Orthorhombic W2Nb2AsP3 from first principles

W2Nb2AsP3 was built from WMoP2 (Pmm2; itself made from MoP by substitution) by replacing 25% of the P by As in an ordered pattern, then replacing Mo by Nb.

PBEsol: plane-wave DFT, gave the structure
MACE-MPA-0: machine-learned potential, relaxed for itself

Computing times, on virtual CPUs of a shared Intel Xeon (Granite Rapids) server
Method | k-points | One run
PBEsol | 9×9×9 | 3.4 min on 1 CPU
r2SCAN | 9×9×9 | 5.2 min on 1 CPU
MACE-MPA-0 | n/a | under 1 s on 1 CPU
One run is the wall time to compute the 8-atom cell from scratch, at fixed geometry with those k-points, plus any analysis of its bands, orbitals and charges, which differs between methods.

The density of states is a broadened average over interpolated bands, and can be 20% or more from the value at the Fermi level itself. The formation energy's elemental references include orthorhombic P.

{"space_group": "Fmm2 (No. 42)", "abc_angstrom": [6.538, 6.562, 11.385], "angles": [90, 90, 90], "sites": [["As", "4a", 0, 0, 0.4164], ["P", "4a", 0, 0, 0.9198], ["P", "8d", 0.2474, 0, 0.1646], ["Nb", "8c", 0, 0.2547, 0.2464], ["W", "8b", 0.25, 0.25, 0.0041]]}

Property | PBEsol | MACE-MPA-0
Formation energy (eV/atom) | −0.698 | −0.588
Volume per atom (Å³) | 15.26 | 15.35
Bulk modulus (GPa) | n/a | 243
Density of states at E_F (states/eV per atom) | 0.42 | n/a

It has no band gap in PBEsol, and the states at the Fermi level are mainly W d and Nb d.

At 0 K, MACE-MPA-0 finds no imaginary vibration in a supercell of 64 atoms.